Relaxed structures: MoF6

A uniaxial stress strained MoF6 along [001]. Positive strain is tensile. The atoms and the rest of the lattice relaxed, so that the only stress is the imposed one.

MoF6 (Pnma), relaxed in r2SCAN+D3(BJ) (VASP) (doubtful: the pseudopotential, basis or grid may have caused an error):
{"group": "Pnma", "cell": {"a": 9.189, "b": 8.406, "c": 4.873}, "sites": [["F", "4c", 0.0099, 0.75, 0.2202], ["F", "4c", 0.2442, 0.75, 0.6091], ["F", "8d", 0.0127, 0.5959, 0.7584], ["F", "8d", 0.2418, 0.5956, 0.0708], ["Mo", "4c", 0.1273, 0.75, 0.9155]]}

MoF6 (Pnma), relaxed in rev-vdW-DF2 (Quantum ESPRESSO):
{"group": "Pnma", "cell": {"a": 9.46, "b": 8.636, "c": 5.015}, "sites": [["F", "4c", 0.012, 0.75, 0.2092], ["F", "4c", 0.2418, 0.75, 0.6148], ["F", "8d", 0.0156, 0.5993, 0.7589], ["F", "8d", 0.2385, 0.5991, 0.0653], ["Mo", "4c", 0.1271, 0.75, 0.9127]]}

MoF6 (Pnma), -0.75% uniaxial strain along [001], relaxed in r2SCAN+D3(BJ) (VASP) (doubtful: the pseudopotential, basis or grid may have caused an error):
{"group": "Pnma", "cell": {"a": 9.202, "b": 8.421, "c": 4.838}, "sites": [["F", "4c", 0.0088, 0.75, 0.2223], ["F", "4c", 0.2445, 0.75, 0.6092], ["F", "8d", 0.0128, 0.5961, 0.7575], ["F", "8d", 0.2409, 0.5958, 0.0739], ["Mo", "4c", 0.1269, 0.75, 0.9166]]}

MoF6 (Pnma), -0.75% uniaxial strain along [001], relaxed in rev-vdW-DF2 (Quantum ESPRESSO):
{"group": "Pnma", "cell": {"a": 9.469, "b": 8.638, "c": 4.978}, "sites": [["F", "4c", 0.0103, 0.75, 0.2099], ["F", "4c", 0.2411, 0.75, 0.6127], ["F", "8d", 0.0148, 0.5993, 0.7565], ["F", "8d", 0.2369, 0.5991, 0.0664], ["Mo", "4c", 0.126, 0.75, 0.912]]}

MoF6 (Pnma), +0.75% uniaxial strain along [001], relaxed in r2SCAN+D3(BJ) (VASP) (doubtful: the pseudopotential, basis or grid may have caused an error):
{"group": "Pnma", "cell": {"a": 9.178, "b": 8.391, "c": 4.911}, "sites": [["F", "4c", 0.0104, 0.75, 0.2176], ["F", "4c", 0.2436, 0.75, 0.6093], ["F", "8d", 0.0123, 0.5956, 0.7592], ["F", "8d", 0.2423, 0.5953, 0.0678], ["Mo", "4c", 0.1274, 0.75, 0.9144]]}

MoF6 (Pnma), +0.75% uniaxial strain along [001], relaxed in rev-vdW-DF2 (Quantum ESPRESSO):
{"group": "Pnma", "cell": {"a": 9.45, "b": 8.627, "c": 5.053}, "sites": [["F", "4c", 0.0123, 0.75, 0.2074], ["F", "4c", 0.2413, 0.75, 0.6158], ["F", "8d", 0.0153, 0.5991, 0.7602], ["F", "8d", 0.2389, 0.5989, 0.0632], ["Mo", "4c", 0.1271, 0.75, 0.9124]]}

MoF6 (Pnma), +1.5% uniaxial strain along [001], relaxed in r2SCAN+D3(BJ) (VASP) (doubtful: the pseudopotential, basis or grid may have caused an error):
{"group": "Pnma", "cell": {"a": 9.166, "b": 8.383, "c": 4.948}, "sites": [["F", "4c", 0.011, 0.75, 0.2156], ["F", "4c", 0.2431, 0.75, 0.6098], ["F", "8d", 0.012, 0.5955, 0.7604], ["F", "8d", 0.243, 0.5952, 0.0653], ["Mo", "4c", 0.1275, 0.75, 0.9138]]}

MoF6 (Pnma), +1.5% uniaxial strain along [001], relaxed in rev-vdW-DF2 (Quantum ESPRESSO):
{"group": "Pnma", "cell": {"a": 9.443, "b": 8.594, "c": 5.091}, "sites": [["F", "4c", 0.0125, 0.75, 0.2028], ["F", "4c", 0.239, 0.75, 0.6122], ["F", "8d", 0.0137, 0.5985, 0.7591], ["F", "8d", 0.2387, 0.5984, 0.0566], ["Mo", "4c", 0.1262, 0.75, 0.9084]]}

MoF6 (Pnma), +1.5% uniaxial strain along [001], other dimensions held, relaxed in r2SCAN+D3(BJ) (VASP) (doubtful: the pseudopotential, basis or grid may have caused an error):
{"group": "Pnma", "cell": {"a": 9.191, "b": 8.404, "c": 4.948}, "sites": [["F", "4c", 0.01, 0.75, 0.2138], ["F", "4c", 0.2457, 0.75, 0.6136], ["F", "8d", 0.014, 0.5958, 0.7583], ["F", "8d", 0.242, 0.5955, 0.069], ["Mo", "4c", 0.1281, 0.75, 0.9145]]}

MoF6 (Pnma), +1.5% uniaxial strain along [001], other dimensions held, relaxed in rev-vdW-DF2 (Quantum ESPRESSO):
{"group": "Pnma", "cell": {"a": 9.458, "b": 8.636, "c": 5.091}, "sites": [["F", "4c", 0.0123, 0.75, 0.2024], ["F", "4c", 0.239, 0.75, 0.6125], ["F", "8d", 0.0139, 0.5991, 0.7588], ["F", "8d", 0.2383, 0.5991, 0.0569], ["Mo", "4c", 0.1261, 0.75, 0.9084]]}
